Relaxed structures: MgSc2B6

The outermost plane of Sc on both faces of a (10-10) film of MgSc2B6 was replaced by Y, Zr or Er. The film has 27 atoms in its cell. They relaxed, at the in-plane lattice that an earlier step gave it.

A (10-10) film of MgSc2B6, about 14 Å thick ({11-20} on the underlying hexagonal axes), relaxed in PBEsol (VASP):
27
Lattice="5.3795 0 0 0 3.4863 0 0 0 25.4424" pbc="T T F"
Sc 0 0 6.421
B 1.89 1.743 6.665
B 3.49 1.743 6.665
B 0.866 1.743 8.045
B 4.514 1.743 8.045
Mg 2.69 0 8.107
Sc 0 0 9.588
B 1.792 1.743 9.638
B 3.588 1.743 9.638
Sc 2.69 0 11.172
B 0.895 1.743 11.158
B 4.485 1.743 11.158
Mg 0 0 12.721
B 1.806 1.743 12.721
B 3.573 1.743 12.721
Sc 2.69 0 14.27
B 0.895 1.743 14.284
B 4.485 1.743 14.284
B 1.792 1.743 15.805
B 3.588 1.743 15.805
Sc 0 0 15.855
Mg 2.69 0 17.336
B 0.866 1.743 17.397
B 4.514 1.743 17.397
B 1.89 1.743 18.778
B 3.49 1.743 18.778
Sc 0 0 19.021

A (10-10) film of MgSc2B6, about 14 Å thick ({11-20} on the underlying hexagonal axes), relaxed in vdW-DF2 (VASP):
27
Lattice="5.3795 0 0 0 3.4863 0 0 0 25.4424" pbc="T T F"
Sc 0 0 6.303
B 1.898 1.743 6.603
B 3.481 1.743 6.603
B 0.867 1.743 7.978
B 4.512 1.743 7.978
Mg 2.69 0 8.054
Sc 0 0 9.543
B 1.795 1.743 9.603
B 3.584 1.743 9.603
B 0.89 1.743 11.141
B 4.49 1.743 11.141
Sc 2.69 0 11.157
Mg 0 0 12.721
B 1.801 1.743 12.721
B 3.579 1.743 12.721
Sc 2.69 0 14.286
B 0.89 1.743 14.301
B 4.49 1.743 14.301
B 1.795 1.743 15.84
B 3.584 1.743 15.84
Sc 0 0 15.9
Mg 2.69 0 17.388
B 0.867 1.743 17.464
B 4.512 1.743 17.464
B 1.898 1.743 18.839
B 3.481 1.743 18.839
Sc 0 0 19.14

A (10-10) film of MgSc2B6, about 14 Å thick ({11-20} on the underlying hexagonal axes), relaxed in r2SCAN (our DFT code):
27
Lattice="5.3795 0 0 0 3.4863 0 0 0 25.4424" pbc="T T F"
Sc 0 0 6.374
B 1.893 1.743 6.638
B 3.486 1.743 6.638
B 0.867 1.743 8.017
B 4.512 1.743 8.017
Mg 2.69 0 8.08
Sc 0 0 9.569
B 1.794 1.743 9.622
B 3.585 1.743 9.622
Sc 2.69 0 11.166
B 0.892 1.743 11.15
B 4.487 1.743 11.15
Mg 0 0 12.721
B 1.804 1.743 12.721
B 3.575 1.743 12.721
Sc 2.69 0 14.277
B 0.892 1.743 14.292
B 4.487 1.743 14.292
B 1.794 1.743 15.82
B 3.585 1.743 15.82
Sc 0 0 15.874
Mg 2.69 0 17.363
B 0.867 1.743 17.425
B 4.512 1.743 17.425
B 1.893 1.743 18.805
B 3.486 1.743 18.805
Sc 0 0 19.069

A (10-10) film of MgSc2B6, about 14 Å thick ({11-20} on the underlying hexagonal axes), with Y for the outermost Sc, relaxed in PBEsol (VASP):
27
Lattice="5.3795 0 0 0 3.4863 0 0 0 25.5874" pbc="T T F"
Y 0 0 6.296
B 1.9 1.743 6.751
B 3.48 1.743 6.751
B 0.865 1.743 8.125
B 4.514 1.743 8.125
Mg 2.69 0 8.192
Sc 0 0 9.656
B 1.791 1.743 9.711
B 3.588 1.743 9.711
Sc 2.69 0 11.245
B 0.895 1.743 11.231
B 4.485 1.743 11.231
Mg 0 0 12.794
B 1.805 1.743 12.794
B 3.574 1.743 12.794
Sc 2.69 0 14.342
B 0.895 1.743 14.356
B 4.485 1.743 14.356
Sc 0 0 15.932
B 1.791 1.743 15.876
B 3.588 1.743 15.876
Mg 2.69 0 17.396
B 0.865 1.743 17.462
B 4.514 1.743 17.462
B 1.9 1.743 18.837
B 3.48 1.743 18.837
Y 0 0 19.292

A (10-10) film of MgSc2B6, about 14 Å thick ({11-20} on the underlying hexagonal axes), with Y for the outermost Sc, relaxed in vdW-DF2 (VASP):
27
Lattice="5.3795 0 0 0 3.4863 0 0 0 25.5874" pbc="T T F"
Y 0 0 6.15
B 1.909 1.743 6.695
B 3.47 1.743 6.695
Mg 2.69 0 8.138
B 0.866 1.743 8.06
B 4.514 1.743 8.06
Sc 0 0 9.612
B 1.795 1.743 9.675
B 3.584 1.743 9.675
Sc 2.69 0 11.229
B 0.889 1.743 11.215
B 4.491 1.743 11.215
Mg 0 0 12.794
B 1.8 1.743 12.794
B 3.579 1.743 12.794
Sc 2.69 0 14.358
B 0.889 1.743 14.373
B 4.491 1.743 14.373
B 1.795 1.743 15.913
B 3.584 1.743 15.913
Sc 0 0 15.976
Mg 2.69 0 17.45
B 0.866 1.743 17.528
B 4.514 1.743 17.528
B 1.909 1.743 18.893
B 3.47 1.743 18.893
Y 0 0 19.438

A (10-10) film of MgSc2B6, about 14 Å thick ({11-20} on the underlying hexagonal axes), with Y for the outermost Sc, relaxed in r2SCAN (our DFT code):
27
Lattice="5.3795 0 0 0 3.4863 0 0 0 25.5874" pbc="T T F"
Y 0 0 6.237
B 1.904 1.743 6.726
B 3.475 1.743 6.726
B 0.866 1.743 8.098
B 4.513 1.743 8.098
Mg 2.69 0 8.164
Sc 0 0 9.637
B 1.793 1.743 9.695
B 3.586 1.743 9.695
Sc 2.69 0 11.239
B 0.892 1.743 11.224
B 4.487 1.743 11.224
Mg 0 0 12.794
B 1.803 1.743 12.794
B 3.577 1.743 12.794
Sc 2.69 0 14.349
B 0.892 1.743 14.364
B 4.487 1.743 14.364
B 1.793 1.743 15.892
B 3.586 1.743 15.892
Sc 0 0 15.951
Mg 2.69 0 17.423
B 0.866 1.743 17.489
B 4.513 1.743 17.489
B 1.904 1.743 18.861
B 3.475 1.743 18.861
Y 0 0 19.35

A (10-10) film of MgSc2B6, about 14 Å thick ({11-20} on the underlying hexagonal axes), with Zr for the outermost Sc, relaxed in PBEsol (VASP):
27
Lattice="5.3795 0 0 0 3.4863 0 0 0 25.5874" pbc="T T F"
Zr 0 0 6.497
B 1.867 1.743 6.683
B 3.513 1.743 6.683
B 0.871 1.743 8.12
B 4.509 1.743 8.12
Mg 2.69 0 8.151
Sc 0 0 9.656
B 1.789 1.743 9.712
B 3.591 1.743 9.712
Sc 2.69 0 11.237
B 0.897 1.743 11.232
B 4.482 1.743 11.232
Mg 0 0 12.794
B 1.805 1.743 12.794
B 3.575 1.743 12.794
Sc 2.69 0 14.351
B 0.897 1.743 14.355
B 4.482 1.743 14.355
Sc 0 0 15.931
B 1.789 1.743 15.875
B 3.591 1.743 15.875
Mg 2.69 0 17.436
B 0.871 1.743 17.468
B 4.509 1.743 17.468
B 1.867 1.743 18.904
B 3.513 1.743 18.904
Zr 0 0 19.091

A (10-10) film of MgSc2B6, about 14 Å thick ({11-20} on the underlying hexagonal axes), with Zr for the outermost Sc, relaxed in vdW-DF2 (VASP):
27
Lattice="5.3795 0 0 0 3.4863 0 0 0 25.5874" pbc="T T F"
Zr 0 0 6.373
B 1.876 1.743 6.618
B 3.503 1.743 6.618
Mg 2.69 0 8.101
B 0.876 1.743 8.059
B 4.504 1.743 8.059
Sc 0 0 9.608
B 1.791 1.743 9.678
B 3.589 1.743 9.678
Sc 2.69 0 11.221
B 0.891 1.743 11.216
B 4.488 1.743 11.216
Mg 0 0 12.794
B 1.799 1.743 12.794
B 3.581 1.743 12.794
Sc 2.69 0 14.367
B 0.891 1.743 14.372
B 4.488 1.743 14.372
B 1.791 1.743 15.91
B 3.589 1.743 15.91
Sc 0 0 15.979
Mg 2.69 0 17.487
B 0.876 1.743 17.529
B 4.504 1.743 17.529
B 1.876 1.743 18.97
B 3.503 1.743 18.97
Zr 0 0 19.214

A (10-10) film of MgSc2B6, about 14 Å thick ({11-20} on the underlying hexagonal axes), with Zr for the outermost Sc, relaxed in r2SCAN (our DFT code):
27
Lattice="5.3795 0 0 0 3.4863 0 0 0 25.5874" pbc="T T F"
Zr 0 0 6.442
B 1.867 1.743 6.649
B 3.513 1.743 6.649
Mg 2.69 0 8.123
B 0.875 1.743 8.092
B 4.505 1.743 8.092
Sc 0 0 9.636
B 1.789 1.743 9.697
B 3.59 1.743 9.697
Sc 2.69 0 11.229
B 0.895 1.743 11.225
B 4.485 1.743 11.225
Mg 0 0 12.794
B 1.802 1.743 12.794
B 3.577 1.743 12.794
Sc 2.69 0 14.359
B 0.895 1.743 14.362
B 4.485 1.743 14.362
B 1.789 1.743 15.891
B 3.59 1.743 15.891
Sc 0 0 15.951
Mg 2.69 0 17.465
B 0.875 1.743 17.495
B 4.505 1.743 17.495
B 1.867 1.743 18.939
B 3.513 1.743 18.939
Zr 0 0 19.146
